Relaxed structures: WIr2Rh

One point defect at a time was put into WIr2Rh: W-on-Rh antisite; Ir vacancy (site 3 of 3). The perfect cell has 32 atoms. Its lattice was held, and the atoms relaxed.

WIr2Rh (Amm2), relaxed in r2SCAN+D3(BJ)-ATM:
{"group": "Amm2", "cell": {"a": 4.374, "b": 5.48, "c": 9.507}, "sites": [["Ir", "2a", 0, 0, 0.5013], ["Ir", "2b", 0.5, 0, 0.8343], ["Ir", "4e", 0.5, 0.2491, 0.5854], ["Rh", "4d", 0, 0.2488, 0.2504], ["W", "2a", 0, 0, 0.9997], ["W", "2b", 0.5, 0, 0.3344]]}

A neutral W-on-Rh antisite in WIr2Rh (Amm2), 32-atom cell, relaxed in r2SCAN:
32
Lattice="-4.3813 5.4876 0 4.3813 5.4876 0 0 0 -9.5205" pbc="T T T"
W 0 5.48 -9.519
W -2.191 2.746 -7.944
W 2.191 2.746 -7.944
Ir -2.189 5.49 -7.941
Ir 2.189 5.49 -7.941
Rh 0 6.863 -7.15
Rh 0 9.59 -7.15
Rh 0 1.379 -7.142
Rh 0 4.12 -7.136
Ir -2.196 4.121 -5.576
Ir 2.196 4.121 -5.576
Ir -2.185 6.851 -5.576
Ir 2.185 6.851 -5.576
W 0 2.733 -4.753
Ir 0 5.484 -4.774
W 0 8.226 -4.767
Ir 0 10.969 -4.777
W -2.204 5.485 -3.181
W 2.204 5.485 -3.181
Ir -2.185 8.235 -3.185
Ir 2.185 8.235 -3.185
W 0 1.371 -2.394
Rh 0 4.111 -2.379
Rh 0 6.866 -2.379
Rh 0 9.606 -2.375
Ir -2.189 4.115 -0.812
Ir 2.189 4.115 -0.812
Ir -2.182 6.861 -0.806
Ir 2.182 6.861 -0.806
W 0 0.003 -0.011
Ir 0 2.753 -0.001
Ir 0 8.242 -0.01

A neutral W-on-Rh antisite in WIr2Rh (Amm2), 32-atom cell, relaxed in PBEsol:
32
Lattice="-4.3659 5.4679 0 4.3659 5.4679 0 0 0 -9.4835" pbc="T T T"
W 0 5.462 -9.482
W -2.184 2.736 -7.912
W 2.184 2.736 -7.912
Ir -2.182 5.47 -7.908
Ir 2.182 5.47 -7.908
Rh 0 1.372 -7.115
Rh 0 4.106 -7.11
Rh 0 6.837 -7.123
Rh 0 9.557 -7.123
Ir -2.188 4.107 -5.555
Ir 2.188 4.107 -5.555
Ir -2.178 6.826 -5.555
Ir 2.178 6.826 -5.555
Ir 0 5.465 -4.756
Ir 0 10.931 -4.757
W 0 2.726 -4.737
W 0 8.198 -4.749
W -2.192 5.463 -3.169
W 2.192 5.463 -3.169
Ir -2.178 8.205 -3.171
Ir 2.178 8.205 -3.171
W 0 1.369 -2.384
Rh 0 4.098 -2.371
Rh 0 6.842 -2.371
Rh 0 9.571 -2.367
Ir -2.181 4.098 -0.809
Ir 2.181 4.098 -0.809
Ir -2.174 6.837 -0.803
Ir 2.174 6.837 -0.803
W 0 0.003 -0.01
Ir 0 2.742 -0.001
Ir 0 8.211 -0.011

A neutral W-on-Rh antisite in WIr2Rh (Amm2), 32-atom cell, relaxed in r2SCAN+D3(BJ)-ATM:
32
Lattice="-4.3738 5.4796 0 4.3738 5.4796 0 0 0 -9.5075" pbc="T T T"
W 0 5.473 -9.506
W -2.187 2.742 -7.932
W 2.187 2.742 -7.932
Ir -2.185 5.482 -7.929
Ir 2.185 5.482 -7.929
Rh 0 1.376 -7.133
Rh 0 4.114 -7.127
Rh 0 6.853 -7.141
Rh 0 9.577 -7.141
Ir -2.192 4.114 -5.569
Ir 2.192 4.114 -5.569
Ir -2.182 6.842 -5.569
Ir 2.182 6.842 -5.569
Ir 0 5.476 -4.767
W 0 8.214 -4.76
Ir 0 10.952 -4.771
W 0 2.729 -4.746
W -2.202 5.476 -3.177
W 2.202 5.476 -3.177
Ir -2.181 8.223 -3.18
Ir 2.181 8.223 -3.18
W 0 1.369 -2.391
Rh 0 4.105 -2.376
Rh 0 6.855 -2.376
Rh 0 9.591 -2.372
Ir -2.186 4.109 -0.811
Ir 2.186 4.109 -0.811
Ir -2.177 6.852 -0.804
Ir 2.177 6.852 -0.804
W 0 0.004 -0.011
Ir 0 2.749 -0.003
Ir 0 8.23 -0.011

A neutral Ir vacancy (site 3 of 3) in WIr2Rh (Amm2), 32-atom cell, relaxed in r2SCAN:
31
Lattice="-4.3813 5.4876 0 4.3813 5.4876 0 0 0 -9.5205" pbc="T T T"
W -4.377 5.487 -9.516
W -0.004 5.487 -9.516
Ir -2.191 5.48 -7.925
Ir 2.191 5.46 -7.939
W -2.191 8.203 -7.879
W 2.191 8.207 -7.946
Rh 0.028 1.402 -7.116
Rh -0.034 4.127 -7.123
Rh -0.028 6.89 -7.116
Rh 0.034 9.615 -7.123
Ir -2.191 4.121 -5.567
Ir 2.191 4.091 -5.606
Ir 2.191 6.864 -5.584
Ir 0.021 0.049 -4.766
W 0.037 2.698 -4.778
Ir -0.021 5.537 -4.766
W -0.037 8.185 -4.778
Ir -2.191 2.744 -3.196
W -2.191 5.534 -3.249
W 2.191 5.486 -3.205
Ir -2.191 8.224 -3.192
Rh 0.001 1.373 -2.386
Rh 0.007 4.125 -2.393
Rh -0.001 6.86 -2.386
Rh -0.007 9.612 -2.393
Ir -2.191 4.113 -0.83
Ir 2.191 4.091 -0.795
Ir -2.191 6.858 -0.812
Ir 2.191 6.858 -0.815
Ir 0.001 2.74 -0.006
Ir -0.001 8.228 -0.006

A neutral Ir vacancy (site 3 of 3) in WIr2Rh (Amm2), 32-atom cell, relaxed in PBEsol:
31
Lattice="-4.3659 5.4679 0 4.3659 5.4679 0 0 0 -9.4835" pbc="T T T"
W -4.362 5.468 -9.479
W -0.004 5.468 -9.479
Ir 2.183 5.442 -7.906
Ir -2.183 5.462 -7.889
W -2.183 8.175 -7.851
W 2.183 8.179 -7.914
Rh 0.024 1.393 -7.092
Rh -0.03 4.111 -7.097
Rh -0.024 6.861 -7.092
Rh 0.03 9.579 -7.097
Ir 2.183 4.082 -5.579
Ir 2.183 6.838 -5.56
Ir -2.183 4.107 -5.547
Ir 0.02 0.045 -4.75
W 0.035 2.691 -4.76
Ir -0.02 5.513 -4.75
W -0.035 8.159 -4.76
Ir -2.183 2.735 -3.181
W -2.183 5.51 -3.231
W 2.183 5.465 -3.19
Ir -2.183 8.197 -3.177
Rh 0.002 1.368 -2.38
Rh 0.005 4.109 -2.383
Rh -0.002 6.836 -2.38
Rh -0.005 9.576 -2.383
Ir -2.183 4.098 -0.826
Ir 2.183 4.077 -0.793
Ir -2.183 6.835 -0.809
Ir 2.183 6.835 -0.813
Ir 0.001 2.731 -0.007
Ir -0.001 8.199 -0.007

A neutral Ir vacancy (site 3 of 3) in WIr2Rh (Amm2), 32-atom cell, relaxed in r2SCAN+D3(BJ)-ATM:
31
Lattice="-4.3738 5.4796 0 4.3738 5.4796 0 0 0 -9.5075" pbc="T T T"
W -4.37 5.478 -9.503
W -0.004 5.478 -9.503
Ir -2.187 5.473 -7.914
Ir 2.187 5.452 -7.928
W -2.187 8.191 -7.867
W 2.187 8.196 -7.935
Rh 0.028 1.4 -7.106
Rh -0.033 4.121 -7.114
Rh -0.028 6.88 -7.106
Rh 0.033 9.601 -7.114
Ir -2.187 4.114 -5.56
Ir 2.187 4.085 -5.598
Ir 2.187 6.853 -5.577
Ir 0.022 0.049 -4.76
W 0.038 2.693 -4.771
Ir -0.022 5.529 -4.76
W -0.038 8.172 -4.771
Ir -2.187 2.74 -3.192
W -2.187 5.527 -3.246
W 2.187 5.479 -3.2
Ir -2.187 8.212 -3.187
Rh 0.002 1.371 -2.383
Rh 0.007 4.12 -2.39
Rh -0.002 6.85 -2.383
Rh -0.007 9.599 -2.39
Ir -2.187 4.107 -0.829
Ir 2.187 4.084 -0.794
Ir -2.187 6.848 -0.811
Ir 2.187 6.848 -0.815
Ir 0.001 2.736 -0.005
Ir -0.001 8.215 -0.005
